Relaxed structures from a DFT study of As on O's site in TeO2 (P41212)

They can include metastable forms and reference structures, such as a clean host or a free molecule. Learned potentials proposed many of the starting structures, and made any amorphous part.

A periodic cell (AsO31Te16, charge -1), relaxed in r2SCAN:
48
Lattice="-9.6885 0 0 0 -9.6885 0 -4.8443 -4.8443 7.7035" pbc="T T T"
Te -4.727 -9.583 0.01
Te -4.698 -4.681 0.005
O -3.076 -5.981 0.5
O -7.68 -5.826 0.469
O -7.913 -1.235 0.455
O -3.043 -1.122 0.54
O -4.205 -8.426 1.395
O -9 -3.584 1.369
O -4.13 -3.517 1.362
As -9.385 -8.17 1.77
Te -2.583 -7.093 1.942
Te -7.147 -6.949 1.949
Te -7.389 -2.345 1.89
Te -2.553 -2.282 1.948
O -6.145 -10.38 2.428
O -5.968 -5.206 2.359
O -10.91 -5.53 2.463
O -11.017 -10.449 2.578
O -8.554 -11.514 3.278
O -3.75 -11.474 3.331
O -3.695 -6.487 3.343
O -8.228 -6.297 3.432
Te -5.017 -9.85 3.837
Te -9.764 -9.882 3.883
Te -9.797 -4.935 3.866
Te -4.934 -4.859 3.89
O -6.652 -8.581 4.335
O -11.369 -8.505 4.338
O -6.64 -3.652 4.329
O -11.496 -3.747 4.379
O -5.58 -6.138 5.109
O -10.274 -6.139 5.241
O -5.537 -10.957 5.27
O -10.491 -11.082 5.366
Te -11.921 -7.393 5.739
Te -11.991 -12.285 5.792
Te -7.182 -12.252 5.761
Te -7.113 -7.436 5.763
O -13.226 -9.005 6.215
O -13.353 -4.386 6.172
O -8.421 -8.984 6.301
O -8.53 -4.134 6.255
O -6.084 -12.919 7.109
O -5.953 -8.054 7.118
O -10.841 -7.942 7.188
O -11 -12.952 7.272
Te -4.77 -4.955 7.584
Te -14.276 -9.602 7.66

A periodic cell (AsO31Te16, charge +1), relaxed in r2SCAN:
48
Lattice="-9.6885 0 0 0 -9.6885 0 -4.8443 -4.8443 7.7035" pbc="T T T"
O -3.061 -5.967 0.488
O -7.905 -1.146 0.514
O -3.055 -1.05 0.534
O -8.298 -6.538 0.881
O -4.243 -8.382 1.385
O -9.001 -3.596 1.381
O -4.064 -3.517 1.355
As -9.394 -7.922 1.586
Te -2.658 -7.1 1.943
Te -7.42 -2.318 1.921
Te -2.506 -2.222 1.889
Te -7.02 -7.27 2.304
O -6.061 -5.366 2.322
O -10.898 -10.291 2.424
O -6.08 -10.399 2.469
O -10.897 -5.575 2.487
O -8.565 -11.479 3.325
O -3.746 -6.476 3.35
O -3.623 -11.449 3.357
O -8.119 -6.525 3.71
Te -4.913 -9.9 3.847
Te -4.993 -4.845 3.797
Te -9.819 -9.881 3.928
Te -9.856 -4.935 3.908
O -6.669 -3.613 4.242
O -6.563 -8.465 4.32
O -11.426 -3.691 4.329
O -11.403 -8.548 4.385
O -5.617 -6.026 5.136
O -10.422 -11.027 5.291
O -5.511 -10.941 5.287
O -10.365 -6.109 5.292
Te -7.184 -12.26 5.723
Te -7.178 -7.301 5.69
Te -12.016 -12.32 5.786
Te -11.943 -7.429 5.796
O -13.257 -4.344 6.082
O -8.425 -8.994 6.205
O -8.52 -4.141 6.225
O -13.137 -9.125 6.383
O -6.036 -12.947 7.025
O -5.936 -7.969 7.068
O -10.945 -12.871 7.222
O -10.802 -7.908 7.213
Te -14.397 -4.908 7.494
Te -4.807 -9.462 7.635
Te -9.576 -14.4 7.693
Te -9.503 -9.5 7.673

A periodic cell (AsO31Te16, charge +3), relaxed in r2SCAN:
48
Lattice="-9.6885 0 0 0 -9.6885 0 -4.8443 -4.8443 7.7035" pbc="T T T"
O -8.21 -6.46 0.259
O -3.048 -1.354 0.323
O -3.143 -6.122 0.383
O -7.875 -0.988 0.64
O -4.034 -8.679 1.347
O -8.899 -3.624 1.294
As -9.319 -7.284 1.385
O -4.129 -3.662 1.37
Te -2.556 -2.404 1.841
Te -2.743 -7.138 1.926
Te -7.437 -2.258 1.978
O -11.15 -10.4 2.506
Te -6.334 -7.449 2.516
O -6.173 -10.309 2.652
O -8.254 -7.511 2.815
O -1.966 -5.416 2.819
O -6.496 -5.566 2.908
O -4.252 -6.743 3.065
O -3.807 -11.7 3.257
O -8.685 -11.547 3.335
Te -10.163 -4.889 3.845
Te -4.736 -10.078 3.856
Te -9.918 -9.895 3.854
Te -5.069 -4.789 3.996
O -11.422 -8.388 4.285
O -6.292 -8.151 4.339
O -6.513 -3.472 4.328
O -11.256 -3.472 4.478
O -10.36 -6.039 5.313
O -5.44 -10.884 5.395
O -10.357 -10.776 5.437
O -5.529 -5.823 5.482
Te -7.178 -12.199 5.847
Te -11.965 -7.395 5.775
Te -7.167 -7.206 5.872
Te -12.012 -12.2 6.021
O -13.167 -9.043 6.222
O -8.291 -8.911 6.242
O -8.423 -4.152 6.153
O -13.236 -4.136 6.265
O -5.921 -7.832 7.125
O -6.052 -12.861 7.181
O -10.795 -7.92 7.156
O -10.785 -12.822 7.289
Te -14.431 -9.449 7.545
Te -9.522 -9.508 7.57
Te -9.534 -4.771 7.56
Te -14.37 -14.452 7.695

A periodic cell (AsO31Te16, atomic moments summing to 0.6 μB), relaxed in r2SCAN:
48
Lattice="-9.6885 0 0 0 -9.6885 0 -4.8443 -4.8443 7.7035" pbc="T T T"
Te -4.698 -9.595 0.008
O -3.093 -5.978 0.504
O -7.7 -5.8 0.459
O -7.926 -1.191 0.509
O -3.045 -1.113 0.539
O -4.142 -3.516 1.333
O -4.217 -8.414 1.397
O -9.034 -3.541 1.386
As -9.358 -8.167 1.73
Te -2.625 -7.11 1.936
Te -7.133 -6.903 1.922
Te -7.41 -2.326 1.935
Te -2.568 -2.307 1.93
O -6.136 -10.391 2.44
O -5.993 -5.206 2.358
O -11.002 -10.462 2.541
O -10.866 -5.591 2.46
O -8.547 -11.499 3.349
O -3.737 -11.494 3.33
O -3.712 -6.504 3.344
O -8.219 -6.34 3.432
Te -5.004 -9.857 3.844
Te -9.849 -9.915 3.923
Te -9.776 -4.961 3.861
Te -4.943 -4.864 3.888
O -6.631 -8.582 4.32
O -11.398 -8.538 4.351
O -11.471 -3.745 4.359
O -6.61 -3.648 4.363
O -5.581 -6.13 5.121
O -10.257 -6.152 5.244
O -10.462 -11.043 5.338
O -5.512 -10.956 5.289
Te -11.924 -7.386 5.744
Te -7.135 -7.442 5.729
Te -12.027 -12.34 5.783
Te -7.142 -12.245 5.797
O -13.25 -8.953 6.23
O -8.463 -9.018 6.234
O -13.324 -4.381 6.153
O -8.474 -4.139 6.279
O -5.999 -8.044 7.12
O -10.969 -12.93 7.226
O -6.013 -12.901 7.153
O -10.846 -7.932 7.19
Te -4.763 -4.981 7.557
Te -14.312 -9.546 7.667
Te -9.56 -9.524 7.683

A periodic cell (AsO31Te16, charge +2, atomic moments summing to 0.7 μB), relaxed in r2SCAN:
48
Lattice="-9.6885 0 0 0 -9.6885 0 -4.8443 -4.8443 7.7035" pbc="T T T"
Te -9.58 -9.623 0.004
O -8.256 -6.466 0.148
O -3.049 -6.008 0.382
O -3.082 -1.252 0.422
O -7.955 -1.066 0.617
O -4.034 -8.537 1.229
As -9.231 -7.326 1.365
O -8.946 -3.693 1.378
O -4.183 -3.602 1.426
Te -2.633 -7.085 1.88
Te -2.602 -2.323 1.925
Te -7.436 -2.261 2.002
Te -6.133 -7.23 2.089
O -11.018 -10.353 2.475
O -6.19 -10.381 2.584
O -8.015 -7.631 2.6
O -1.783 -5.41 2.729
O -4.143 -6.619 2.966
O -6.474 -5.552 3.028
O -3.762 -11.547 3.338
O -8.644 -11.529 3.39
Te -9.891 -9.862 3.909
Te -4.927 -9.911 3.908
Te -10.073 -4.882 3.887
Te -5.032 -4.794 4.057
O -11.475 -8.448 4.323
O -6.503 -3.513 4.408
O -6.35 -8.435 4.521
O -11.288 -3.537 4.454
O -10.336 -6.113 5.282
O -5.498 -10.911 5.403
O -10.378 -10.814 5.437
O -5.409 -5.977 5.464
Te -11.995 -7.405 5.791
Te -7.088 -7.31 5.802
Te -7.197 -12.177 5.851
Te -12.07 -12.215 5.964
O -8.468 -4.183 6.114
O -13.286 -8.97 6.248
O -13.345 -4.134 6.227
O -8.373 -8.894 6.284
O -10.893 -12.936 7.216
O -6.142 -12.857 7.233
O -10.871 -7.954 7.197
O -5.994 -7.806 7.277
Te -9.529 -9.496 7.644
Te -4.831 -9.425 7.599
Te -9.494 -4.83 7.567

A periodic cell (AsO63Te32, charge -1), relaxed in r2SCAN:
96
Lattice="0 9.6885 -7.7035 9.6885 0 -7.7035 -9.6885 0 -7.7035" pbc="T T T"
O -1.339 8.92 -20.51
O 1.166 7.932 -19.811
Te -0.079 9.517 -19.223
O 4.13 8.387 -17.885
O -0.7 8.286 -17.759
Te -2.226 7.104 -17.301
Te 2.502 7.133 -17.343
O -3.625 5.431 -16.815
O 1.184 5.547 -16.85
O 3.622 6.582 -15.934
O -1.231 6.449 -15.831
Te -4.703 4.933 -15.384
Te 0.205 4.937 -15.359
Te 4.943 4.994 -15.382
O -7.872 8.464 -14.953
O -3.075 3.689 -14.855
O 2.006 3.925 -14.899
O -3.101 8.483 -14.922
O 1.74 8.527 -14.868
O 6.622 8.619 -14.834
O 5.519 6.207 -14.083
O -4.183 6.081 -13.974
O 0.645 6.129 -13.964
As 0.281 1.537 -13.676
Te 2.507 2.754 -13.455
Te -7.382 7.367 -13.503
Te -2.572 7.365 -13.498
Te 2.29 7.39 -13.471
Te 7.115 7.419 -13.461
Te -2.63 2.561 -13.414
O -1.238 8.967 -13.08
O 3.749 4.464 -12.987
O -6.116 8.994 -12.997
O -1.252 4.123 -12.892
O -6.151 4.158 -12.934
O 3.569 8.999 -12.948
O 6.011 3.123 -12.07
O 1.174 7.941 -12.056
O 5.93 7.875 -12.05
O -3.676 7.961 -12.083
O -3.76 3.123 -11.997
O 1.45 3.417 -11.966
Te -5.009 9.534 -11.568
Te -0.181 9.508 -11.617
Te 4.721 9.518 -11.554
Te -5.049 4.698 -11.499
Te 9.521 4.681 -11.529
Te -0.138 4.753 -11.511
Te 4.798 4.815 -11.478
O -6.56 1.175 -11.07
O 3.065 1.151 -11.054
O -6.675 6.001 -11.053
O -1.716 1.166 -11.008
O -1.865 5.922 -11.035
O 7.931 5.933 -11.022
O 3.178 6.053 -10.997
O -0.768 8.34 -10.278
O 8.973 3.498 -10.174
O 4.164 3.584 -10.189
O -5.628 3.593 -10.086
O -0.592 3.559 -10.122
O 4.17 8.469 -10.086
Te 7.354 2.198 -9.721
Te -7.172 2.213 -9.628
Te -2.245 2.294 -9.61
Te 2.58 2.311 -9.645
Te -2.361 7.073 -9.639
Te 2.585 7.144 -9.583
O 6.049 0.601 -9.18
O -3.571 0.709 -9.103
O -3.653 5.498 -9.14
O 1.286 5.516 -9.101
O 1.311 0.702 -9.038
O 8.487 1.549 -8.389
O 3.733 1.765 -8.254
O -1.2 6.533 -8.256
O -6.061 1.677 -8.204
O -1.146 1.765 -8.178
O 3.702 6.58 -8.18
Te 0.104 9.614 -7.863
Te -4.69 0.121 -7.706
Te 0.15 0.143 -7.682
Te 4.956 0.136 -7.713
Te 0.142 4.971 -7.705
O -3.121 3.709 -7.182
O 1.727 3.671 -7.168
O -4.153 1.246 -6.294
O 5.44 1.288 -6.306
O 0.666 6.122 -6.309
O 0.657 1.25 -6.24
Te 2.272 2.545 -5.756
Te -2.563 2.576 -5.779
O -1.247 4.163 -5.283
O 1.162 3.059 -4.331
O -1.848 1.106 -3.478
O 1.273 0.5 -1.555

A periodic cell (AsO63Te32, charge +1), relaxed in r2SCAN:
96
Lattice="0 9.6885 -7.7035 9.6885 0 -7.7035 -9.6885 0 -7.7035" pbc="T T T"
O -1.193 9.089 -20.713
O 1.157 7.931 -19.765
Te -0.124 9.521 -19.208
O -0.716 8.361 -17.851
O 4.108 8.412 -17.86
Te -2.334 7.102 -17.381
Te 2.53 7.106 -17.311
O -3.576 5.501 -16.81
O 1.304 5.421 -16.739
O -1.163 6.566 -15.949
O 3.687 6.604 -15.916
Te -4.728 4.986 -15.404
Te 0.017 5.039 -15.43
Te 4.987 4.99 -15.387
O -3.115 3.713 -14.865
O -7.896 8.538 -14.91
O -3.115 8.47 -14.946
O 1.731 8.52 -14.924
O 6.583 8.593 -14.911
O 1.422 3.15 -14.586
O -4.213 6.112 -13.989
O 0.664 6.052 -14.002
O 5.569 6.144 -14.012
As 0.305 1.787 -13.876
Te -2.704 2.531 -13.455
Te -7.423 7.39 -13.488
Te -2.584 7.38 -13.514
Te 2.272 7.416 -13.496
Te 7.142 7.462 -13.526
Te 2.642 2.429 -13.082
O -1.309 8.987 -13.073
O -6.167 4.184 -12.953
O 3.653 4.318 -13.018
O -6.12 9.012 -12.965
O 3.57 8.982 -12.979
O -1.245 4.088 -12.885
O 5.967 3.138 -12.109
O -3.698 7.91 -12.068
O 1.118 7.955 -12.107
O 6.047 7.982 -12.071
O -3.794 3.087 -12.025
O 1.533 3.225 -11.743
Te -4.948 9.476 -11.57
Te -0.2 9.535 -11.647
Te 4.696 9.555 -11.578
Te -5.058 4.696 -11.517
Te -0.192 4.758 -11.488
Te 4.741 4.806 -11.549
O -6.581 1.184 -11.103
O 3.111 1.253 -11.071
O 7.895 5.977 -11.068
O 3.116 6.06 -11.076
O -1.712 1.156 -11.026
O -6.652 5.986 -11.032
O -1.803 5.957 -11.047
O -0.774 8.392 -10.272
O 4.147 3.645 -10.18
O 8.948 3.559 -10.172
O -5.613 3.583 -10.1
O -0.658 3.586 -10.089
O 4.175 8.442 -10.147
Te 7.329 2.226 -9.725
Te -7.159 2.217 -9.64
Te -2.285 2.28 -9.624
Te 2.528 2.39 -9.643
Te -2.346 7.105 -9.637
Te 2.572 7.148 -9.639
O 6.034 0.633 -9.199
O 1.236 0.7 -9.166
O -3.58 0.672 -9.136
O -3.608 5.502 -9.135
O 1.255 5.538 -9.13
O 8.485 1.586 -8.404
O 3.691 1.756 -8.269
O -1.193 6.587 -8.25
O -6.04 1.677 -8.227
O -1.181 1.754 -8.192
O 3.695 6.591 -8.237
Te 0.12 9.619 -7.934
Te 4.899 0.165 -7.764
Te -4.709 0.122 -7.732
Te 0.132 0.157 -7.735
Te 0.139 4.993 -7.709
O -3.121 3.686 -7.223
O 1.726 3.724 -7.167
O -4.158 1.23 -6.309
O 0.673 1.266 -6.312
O 5.409 1.289 -6.327
O 0.651 6.159 -6.315
Te -2.577 2.571 -5.796
Te 2.264 2.573 -5.775
O -1.271 4.174 -5.306
O 1.122 3.076 -4.354
Te -0.165 4.671 -3.87
O -1.861 1.149 -3.486
O 1.279 0.5 -1.62

A periodic cell (AsO63Te32, charge +3), relaxed in r2SCAN:
96
Lattice="0 9.6885 -7.7035 9.6885 0 -7.7035 -9.6885 0 -7.7035" pbc="T T T"
O -1.327 8.998 -20.694
O 1.113 7.9 -19.751
Te -0.197 9.506 -19.279
O -1.796 6.062 -18.703
O 4.249 8.426 -17.762
O -0.698 8.454 -17.812
Te 2.555 7.13 -17.301
Te -2.326 7.211 -17.322
O 1.256 5.537 -16.895
O -3.616 5.58 -16.792
O 3.666 6.543 -15.895
O -6.031 6.664 -15.852
O -1.16 6.666 -15.914
Te 0.044 5.05 -15.541
Te -4.733 4.982 -15.377
O 1.454 3.261 -15.105
O -3.091 8.396 -14.959
O -3.203 3.612 -14.916
O 6.477 8.41 -14.908
O 1.73 8.461 -14.946
O -7.86 8.599 -14.784
As 0.363 2.326 -14.096
O 0.72 5.967 -14.053
O -4.109 6.067 -13.963
O 5.447 6.008 -13.905
Te -2.508 7.308 -13.559
Te 2.235 7.386 -13.486
Te -2.763 2.514 -13.433
Te 7.024 7.339 -13.43
Te -7.388 7.38 -13.407
O -1.379 9.012 -13.006
O -6.272 4.226 -12.91
O 3.465 9.003 -12.936
Te 3.358 2.276 -12.843
O -1.549 4.215 -12.774
O -6.078 9.046 -12.81
O 1.436 2.204 -12.627
O 3.258 4.139 -12.408
O 5.614 3.022 -12.281
O -3.957 2.987 -12.065
O -3.662 7.739 -12.054
O 1.018 7.869 -12.121
O 5.905 7.904 -12.038
Te 9.447 4.706 -11.573
Te -0.202 9.521 -11.622
Te 4.611 9.597 -11.566
Te -5.066 4.693 -11.523
Te -0.359 4.808 -11.467
Te -4.707 9.301 -11.537
Te 4.685 4.914 -11.297
O -6.584 1.234 -11.086
O -1.728 1.195 -11.072
O -6.577 6.091 -11.062
O 3.394 1.546 -11.042
O 3.189 6.186 -10.982
O -1.733 6.045 -10.927
O -0.744 8.438 -10.173
O -0.651 3.571 -10.094
O 8.957 3.608 -10.124
O 4.105 8.544 -10.06
O -5.601 3.675 -10.035
O 4.201 3.838 -9.843
Te -7.157 2.231 -9.565
Te -2.307 2.23 -9.603
Te 7.378 2.242 -9.631
Te -2.288 7.2 -9.489
Te 2.554 7.251 -9.537
Te 2.52 2.449 -9.44
O -3.51 0.592 -9.152
O 1.249 5.553 -9.165
O 6.135 0.615 -9.081
O 1.359 0.775 -9.144
O -3.552 5.56 -9.047
O 8.553 1.664 -8.295
O -5.935 1.672 -8.239
O -1.135 1.73 -8.216
O 3.719 1.802 -8.198
O -1.117 6.636 -8.145
Te -9.489 0.018 -7.768
Te -4.689 0.06 -7.776
Te 0.176 0.158 -7.759
Te 4.954 0.07 -7.723
Te -4.722 4.963 -7.709
Te 0.166 5.004 -7.728
O -3.14 3.605 -7.261
O 1.768 3.596 -7.319
O -4.06 1.098 -6.337
O 0.703 1.208 -6.309
O 5.455 1.159 -6.267
O 0.774 6.066 -6.299
Te -2.628 2.568 -5.774
Te 2.25 2.575 -5.754
O -1.542 4.238 -5.162
O 0.964 3.104 -4.494
O -1.82 1.178 -3.399
O 1.342 0.537 -1.497

A periodic cell (AsO63Te32, atomic moments summing to 0.6 μB), relaxed in r2SCAN:
96
Lattice="0 9.6885 -7.7035 9.6885 0 -7.7035 -9.6885 0 -7.7035" pbc="T T T"
O -1.303 8.917 -20.528
O 1.17 7.918 -19.769
Te -0.131 9.482 -19.166
O -1.746 5.955 -18.718
O 4.172 8.42 -17.863
O -0.662 8.328 -17.743
Te -2.265 7.075 -17.291
Te 2.552 7.154 -17.344
O 1.226 5.576 -16.859
O -3.606 5.484 -16.802
O -1.2 6.475 -15.856
O -5.982 6.609 -15.883
O 3.668 6.595 -15.937
Te -4.717 4.98 -15.368
Te 0.227 4.981 -15.377
Te 4.969 5.002 -15.403
O -3.09 3.715 -14.861
O 2.022 3.941 -14.906
O -7.899 8.52 -14.909
O -3.088 8.502 -14.928
O 1.781 8.556 -14.896
O 6.636 8.62 -14.837
O 5.537 6.2 -14.079
O -4.181 6.112 -13.966
O 0.666 6.168 -13.985
As 0.302 1.554 -13.711
Te 2.563 2.809 -13.46
Te -7.394 7.384 -13.483
Te -2.551 7.401 -13.492
Te 2.316 7.418 -13.489
Te 7.121 7.406 -13.474
Te -2.643 2.565 -13.442
O -1.237 8.996 -13.069
O -6.124 4.185 -12.961
O 3.757 4.468 -12.996
O -6.112 9.005 -12.978
O 3.604 9.015 -12.97
O -1.187 4.094 -12.929
O 6.006 3.131 -12.081
O 5.961 7.879 -12.051
O -3.659 7.975 -12.076
O 1.201 7.963 -12.072
O -3.728 3.118 -12.007
O 1.481 3.409 -11.976
Te -0.154 9.521 -11.618
Te 4.741 9.525 -11.558
Te -4.992 9.557 -11.567
Te -5.034 4.718 -11.522
Te -0.123 4.748 -11.523
Te 4.819 4.808 -11.48
O -6.536 1.177 -11.082
O 3.092 1.169 -11.065
O -1.841 5.922 -11.058
O -6.624 6.025 -11.063
O -1.705 1.131 -10.996
O 3.189 6.052 -11.01
O -0.733 8.34 -10.284
O 9.018 3.531 -10.154
O 4.194 3.599 -10.175
O -0.583 3.548 -10.142
O -5.613 3.604 -10.109
O 4.187 8.458 -10.103
Te -7.142 2.232 -9.651
Te 7.396 2.235 -9.683
Te 2.591 2.315 -9.656
Te -2.339 7.081 -9.661
Te -2.239 2.293 -9.608
Te 2.601 7.148 -9.602
O 6.095 0.649 -9.151
O -3.625 5.497 -9.159
O -3.571 0.717 -9.115
O 1.281 0.699 -9.108
O 1.294 5.53 -9.116
O 8.53 1.617 -8.318
O -1.187 6.546 -8.268
O -6.051 1.696 -8.214
O -1.144 1.761 -8.179
O 3.718 1.752 -8.25
Te 0.113 9.598 -7.911
Te -4.682 0.134 -7.709
Te 0.171 0.15 -7.694
Te 4.983 0.145 -7.716
Te 0.154 4.986 -7.718
O -3.093 3.714 -7.197
O 1.752 3.702 -7.179
O -4.15 1.263 -6.302
O 0.692 1.276 -6.276
O 5.456 1.306 -6.299
O 0.666 6.144 -6.319
Te -2.553 2.587 -5.785
Te 2.292 2.565 -5.777
O -1.245 4.167 -5.274
O 1.175 3.081 -4.347
Te -0.139 4.685 -3.839
O -1.793 1.129 -3.418
O 1.266 0.5 -1.594

A periodic cell (AsO63Te32, charge +2, atomic moments summing to 0.7 μB), relaxed in r2SCAN:
96
Lattice="0 9.6885 -7.7035 9.6885 0 -7.7035 -9.6885 0 -7.7035" pbc="T T T"
O -1.209 9.062 -20.743
O 1.172 7.971 -19.724
Te -0.125 9.566 -19.288
O -1.764 6.067 -18.717
O -0.682 8.496 -17.851
O 4.293 8.359 -17.782
Te -2.286 7.245 -17.354
Te 2.585 7.155 -17.313
O 1.244 5.557 -16.905
O -3.629 5.64 -16.778
O 3.662 6.53 -15.891
O -1.127 6.721 -15.945
O -6.042 6.741 -15.816
Te 0.037 5.065 -15.548
Te -4.737 5.038 -15.362
O 1.395 3.307 -15.215
O -3.045 8.451 -14.975
O -3.232 3.668 -14.907
O 1.735 8.485 -14.914
O 6.546 8.487 -14.937
O -7.877 8.671 -14.794
As 0.486 2.322 -14.065
O 0.756 5.97 -14.063
O -4.134 6.136 -13.95
O 5.532 6.078 -13.96
Te -2.521 7.382 -13.509
Te 2.259 7.392 -13.479
Te 7.101 7.404 -13.477
Te -2.718 2.569 -13.449
Te -7.359 7.461 -13.421
Te 3.655 2.494 -13.314
O 3.516 8.998 -12.952
O -1.3 9.054 -13.043
O 1.787 2.022 -12.892
O -6.223 4.25 -12.924
O -6.054 9.029 -12.874
O -1.526 4.285 -12.818
O 5.761 3.148 -12.425
O 3.31 4.151 -12.347
O -3.896 3.025 -12.061
O -3.621 7.893 -12.056
O 1.062 7.891 -12.104
O 6.001 7.977 -12.072
Te 9.523 4.751 -11.562
Te -0.164 9.573 -11.63
Te 4.643 9.619 -11.576
Te -5.041 4.73 -11.522
Te -0.351 4.857 -11.487
Te -4.844 9.472 -11.491
Te 4.713 4.908 -11.247
O -6.588 1.231 -11.128
O -1.699 1.235 -11.123
O -6.596 6.074 -11.062
O -1.717 6.106 -10.969
O 3.208 6.153 -10.902
O 3.376 1.19 -10.824
O -0.716 8.48 -10.199
O -0.661 3.603 -10.136
O 8.982 3.638 -10.144
O -5.56 3.68 -10.056
O 4.139 8.538 -10.094
O 4.333 3.711 -9.864
Te 7.384 2.293 -9.664
Te -7.159 2.249 -9.617
Te -2.291 2.249 -9.646
Te 2.613 2.276 -9.52
Te -2.285 7.271 -9.532
Te 2.551 7.28 -9.524
O -3.489 0.573 -9.239
O 1.331 0.716 -9.109
O 6.085 0.7 -9.105
O -3.556 5.629 -9.136
O 1.258 5.621 -9.147
O -5.961 1.625 -8.308
O -1.135 1.735 -8.252
O 8.507 1.728 -8.284
O -1.146 6.687 -8.177
O 3.675 1.806 -8.046
Te -4.608 0.035 -7.817
Te -9.509 0.082 -7.781
Te 4.959 0.124 -7.705
Te 0.159 0.151 -7.721
Te -4.645 5.015 -7.741
Te 0.186 5.053 -7.706
O -2.985 3.715 -7.338
O 1.737 3.709 -7.245
O -3.966 1.198 -6.486
O 0.686 1.263 -6.312
O 0.726 6.165 -6.295
O 5.513 1.184 -6.245
Te -2.472 2.658 -5.863
Te 2.258 2.629 -5.769
O -1.409 4.289 -5.221
O 1.013 3.138 -4.447
O -1.787 1.216 -3.415
O 1.29 0.598 -1.544

A periodic cell (AsO31Te16, charge +1), relaxed in r2SCAN:
48
Lattice="-9.6885 0 0 0 -9.6885 0 -4.8443 -4.8443 7.7035" pbc="T T T"
Te -4.647 -9.589 0.005
Te -4.698 -4.665 0.025
O -7.833 -5.985 0.432
O -3.084 -6.003 0.497
O -3.003 -1.112 0.582
O -8.003 -1.04 0.837
O -4.191 -8.413 1.403
O -8.963 -3.538 1.402
O -4.118 -3.529 1.389
As -8.508 -9.102 1.63
Te -2.601 -7.111 1.939
Te -7.032 -6.842 1.922
Te -2.54 -2.291 1.994
Te -7.361 -2.379 2.091
O -10.936 -5.562 2.444
O -6.162 -5.06 2.403
O -6.123 -10.429 2.544
O -11.037 -10.447 2.633
O -8.436 -6.611 3.185
O -3.79 -6.516 3.267
O -3.745 -11.515 3.388
O -8.52 -11.56 3.511
Te -9.795 -5.021 3.834
Te -4.957 -9.85 3.908
Te -4.916 -4.823 3.852
Te -9.837 -9.908 3.979
O -6.606 -8.583 4.338
O -11.435 -8.511 4.375
O -11.428 -3.787 4.373
O -6.559 -3.511 4.399
O -5.679 -6.058 5.033
O -10.24 -6.191 5.24
O -10.465 -11.089 5.425
O -5.512 -10.884 5.386
Te -7.153 -7.467 5.743
Te -11.97 -12.331 5.78
Te -7.209 -12.112 5.779
Te -11.923 -7.382 5.786
O -3.845 -4.374 6.062
O -13.23 -8.958 6.264
O -8.412 -9.024 6.302
O -8.393 -4.099 6.302
O -5.962 -7.961 7.125
O -10.986 -13.048 7.221
O -6.051 -12.72 7.221
O -10.844 -7.919 7.24
Te -5.163 -4.77 7.343
Te -14.327 -9.518 7.685

A periodic cell (AsO63Te32, charge +1), relaxed in r2SCAN:
96
Lattice="0 9.6885 -7.7035 9.6885 0 -7.7035 -9.6885 0 -7.7035" pbc="T T T"
O -1.359 8.905 -20.457
O 1.173 7.821 -19.632
Te -0.153 9.465 -19.12
O -1.794 5.975 -18.725
O 4.248 8.415 -17.77
O -0.722 8.304 -17.68
Te -2.292 7.095 -17.276
Te 2.575 7.143 -17.306
O 1.231 5.577 -16.858
O -3.674 5.472 -16.799
O 3.68 6.549 -15.902
O -1.246 6.439 -15.838
O -6.04 6.666 -15.799
Te 0.186 4.977 -15.403
Te -4.752 4.968 -15.347
O 1.918 3.73 -14.964
O -3.15 3.673 -14.873
O -3.105 8.462 -14.927
O 1.773 8.521 -14.898
O 6.61 8.614 -14.802
O -7.951 8.654 -14.597
O 0.7 6.097 -13.988
O 5.548 6.132 -14.046
O -4.177 6.078 -13.939
As 1.15 0.576 -13.822
Te -2.618 2.544 -13.458
Te 2.682 2.819 -13.497
Te -2.547 7.373 -13.489
Te 2.326 7.416 -13.482
Te 7.103 7.41 -13.426
Te -7.377 7.296 -13.33
O -1.284 9.016 -13.087
O -1.229 4.086 -12.989
O 3.562 9.024 -12.957
O -6.122 4.182 -12.938
O 3.557 4.574 -12.917
O -6.1 8.917 -12.86
O 1.268 3.068 -12.24
O 5.93 3.178 -12.129
O 1.162 7.962 -12.088
O -3.695 3.09 -12.018
O -3.642 7.921 -12.046
O 5.889 7.858 -12.038
Te -0.124 9.51 -11.678
Te -0.097 4.639 -11.593
Te 9.502 4.731 -11.553
Te -4.988 4.697 -11.531
Te 4.739 4.875 -11.457
Te -4.937 9.515 -11.505
Te 4.702 9.532 -11.543
O -6.59 1.187 -11.108
O -1.75 5.87 -11.055
O -1.741 1.127 -11.025
O 3.149 1.137 -11.035
O -6.563 6.04 -11.04
O 3.144 6.121 -10.955
O -0.756 8.355 -10.339
O -0.563 3.478 -10.19
O 4.132 3.633 -10.194
O 8.948 3.593 -10.154
O -5.587 3.579 -10.116
O 4.131 8.503 -10.065
Te -7.136 2.279 -9.679
Te 7.296 2.379 -9.735
Te -2.303 7.037 -9.687
Te -2.24 2.274 -9.616
Te 2.581 2.27 -9.642
Te 2.555 7.189 -9.528
O -3.598 5.465 -9.161
O -3.548 0.682 -9.111
O 1.335 0.675 -9.062
O 6.171 0.708 -9.058
O 1.3 5.529 -9.115
O -6.066 1.63 -8.279
O 8.486 1.893 -8.253
O -1.147 6.587 -8.27
O -1.124 1.739 -8.198
O 3.748 1.794 -8.243
Te -4.67 0.106 -7.717
Te 0.16 0.142 -7.694
Te 4.992 0.166 -7.684
Te -4.694 4.979 -7.704
Te 0.159 4.998 -7.716
O -3.082 3.676 -7.229
O 1.732 3.701 -7.173
O -4.161 1.248 -6.306
O 0.682 1.257 -6.263
O 0.681 6.165 -6.321
O 5.453 1.297 -6.243
Te -2.581 2.588 -5.777
Te 2.264 2.569 -5.761
O -1.282 4.19 -5.28
O 1.147 3.113 -4.345
O -1.812 1.2 -3.343
O 1.053 0.569 -1.7
Te -0.301 0.164 -0.454
